Relaxed structures: VMo2NbO8

One point defect at a time was put into VMo2NbO8: O vacancy (next to 1 Mo, 1 Nb and 1 V); Mo vacancy. The perfect cell has 24 atoms. Its lattice was held, and the atoms relaxed.

VMo2NbO8 (Cmmm), spin-polarized, not the ground state, relaxed in r2SCAN:
{"group": "Cmmm", "cell": {"a": 6.707, "b": 6.815, "c": 5.739}, "sites": [["Mo", "4k", 0, 0, 0.2819], ["Nb", "2b", 0, 0.5, 0], ["O", "4i", 0, 0.2006, 0], ["O", "4j", 0, 0.2228, 0.5], ["O", "8o", 0.2062, 0.5, 0.2495], ["V", "2c", 0, 0.5, 0.5]]}

VMo2NbO8 (Cmmm), spin-polarized, not the ground state, relaxed in PBEsol (doubtful):
{"group": "Cmmm", "cell": {"a": 6.724, "b": 6.792, "c": 5.651}, "sites": [["Mo", "4k", 0, 0, 0.279], ["Nb", "2b", 0, 0.5, 0], ["O", "4i", 0, 0.1993, 0], ["O", "4j", 0, 0.2239, 0.5], ["O", "8o", 0.206, 0.5, 0.2552], ["V", "2c", 0, 0.5, 0.5]]}

A neutral O vacancy (next to 1 Mo, 1 Nb and 1 V) in VMo2NbO8 (Cmmm), 24-atom cell, spin-polarized, not the ground state, relaxed in r2SCAN:
23
Lattice="0 6.707 0 6.8148 0 0 -3.4074 -3.3535 -5.7392" pbc="T T T"
Nb 0 -3.311 -5.719
Nb 3.407 0.105 -5.645
O 0 1.97 -4.351
O 0 -1.972 -4.292
O 3.407 -1.387 -4.341
O 3.407 1.414 -4.292
Mo 0 0.011 -4.113
Mo 3.407 3.406 -4.114
O -1.529 -0.009 -2.884
O 1.529 -0.009 -2.884
V 3.407 -0.028 -2.852
V 0 3.312 -2.851
O 1.883 3.314 -2.858
O 4.931 3.314 -2.858
Mo 0 -0.035 -1.612
Mo 3.407 3.357 -1.596
O 3.407 1.363 -1.46
O 0 4.686 -1.443
O 3.407 5.334 -1.43
O 1.364 0.044 -0.006
O 5.451 0.044 -0.006
O 2.001 3.32 -0.03
O 4.813 3.32 -0.03

A neutral O vacancy (next to 1 Mo, 1 Nb and 1 V) in VMo2NbO8 (Cmmm), 24-atom cell, spin-polarized, not the ground state, relaxed in PBEsol (doubtful):
23
Lattice="0 6.7235 0 6.7923 0 0 -3.3961 -3.3618 -5.6513" pbc="T T T"
Nb 3.396 0.036 -5.521
O 0 1.974 -4.274
O 0 -1.949 -4.224
O 3.396 -1.422 -4.221
O 3.396 1.434 -4.23
Mo 0 0.019 -4.046
Mo 3.396 3.381 -4.041
V 0 3.375 -2.874
O -1.53 -0.007 -2.814
O 1.53 -0.007 -2.814
V 3.396 -0.002 -2.841
O 1.866 3.331 -2.794
O 4.926 3.331 -2.794
Mo 0 -0.109 -1.57
Mo 3.396 3.358 -1.551
O 3.396 1.386 -1.472
O 0 4.709 -1.456
O 3.396 5.346 -1.448
Nb 3.396 0.025 -0.013
O 1.339 0.058 -0.026
O 5.454 0.058 -0.026
O 2.012 3.338 -0.011
O 4.78 3.338 -0.011

A neutral Mo vacancy in VMo2NbO8 (Cmmm), 24-atom cell, spin-polarized, not the ground state, relaxed in r2SCAN:
23
Lattice="0 6.707 0 6.8148 0 0 -3.4074 -3.3535 -5.7392" pbc="T T T"
O -2.102 3.354 -5.729
O 2.102 3.354 -5.729
O -1.455 0 -5.557
O 1.455 0 -5.557
Mo 0 0 -4.339
O 0 -1.937 -4.246
O 3.407 -1.348 -4.246
O 3.407 1.348 -4.246
O 0 1.937 -4.246
Mo 3.407 3.354 -4.063
O 1.962 3.354 -3.026
O 4.853 3.354 -3.026
V 3.407 0 -2.852
V 0 3.354 -2.907
O -1.481 0 -2.831
O 1.48 0 -2.831
Mo 0 0 -1.6
O 3.407 1.245 -1.464
O 3.407 5.462 -1.464
O 0 1.961 -1.446
O 0 4.746 -1.446
Nb 3.407 0 -0.105
Nb 0 3.354 -0.052

A neutral Mo vacancy in VMo2NbO8 (Cmmm), 24-atom cell, spin-polarized, not the ground state, relaxed in PBEsol (doubtful):
23
Lattice="0 6.7235 0 6.7923 0 0 -3.3961 -3.3618 -5.6513" pbc="T T T"
O -2.094 3.362 -5.648
O 2.094 3.362 -5.648
O -1.458 0 -5.452
O 1.458 0 -5.452
O 0 -1.976 -4.183
O 3.396 -1.367 -4.182
Mo 0 0 -4.215
O 3.396 1.367 -4.182
O 0 1.976 -4.183
Mo 3.396 3.362 -3.998
O 1.934 3.362 -2.968
O 4.858 3.362 -2.968
O -1.505 0 -2.81
O 1.505 0 -2.81
V 3.396 0 -2.787
V 0 3.362 -2.837
Mo 0 0 -1.578
O 3.396 1.244 -1.465
O 0 1.964 -1.481
O 0 4.759 -1.481
O 3.396 5.48 -1.465
Nb 3.396 0 -0.063
Nb 0 3.362 -0.038
